Relaxed structures: PbAs2Se2Te2

Sheets with different numbers of (0001) layers were taken from layered PbAs2Se2Te2, stacked as in the bulk. Each sheet stands free in vacuum, and its atoms and in-plane lattice relaxed.

A sheet of PbAs2Se2Te2 (R-3m), 1 layer, relaxed in rVV10:
7
Lattice="4.1203 0 0 -2.0601 3.5683 0 0 0 23.3998" pbc="T T F"
Te 0 0 6.464
As 2.06 1.189 8.051
Se 0 2.379 9.759
Pb 0 0 11.7
Se 2.06 1.189 13.641
As 0 2.379 15.349
Te 0 0 16.936

A sheet of PbAs2Se2Te2 (R-3m), 2 layers, relaxed in rVV10:
14
Lattice="4.1345 0 0 -2.0672 3.5806 0 0 0 36.7875" pbc="T T F"
Te 0 0 6.448
As 2.067 1.194 8.026
Se 0 2.387 9.734
Pb 0 0 11.662
Se 2.067 1.194 13.602
As 0 2.387 15.296
Te 0 0 16.888
Te 2.067 1.194 19.9
As 0 2.387 21.491
Se 0 0 23.186
Pb 2.067 1.194 25.126
Se 0 2.387 27.054
As 0 0 28.761
Te 2.067 1.194 30.34
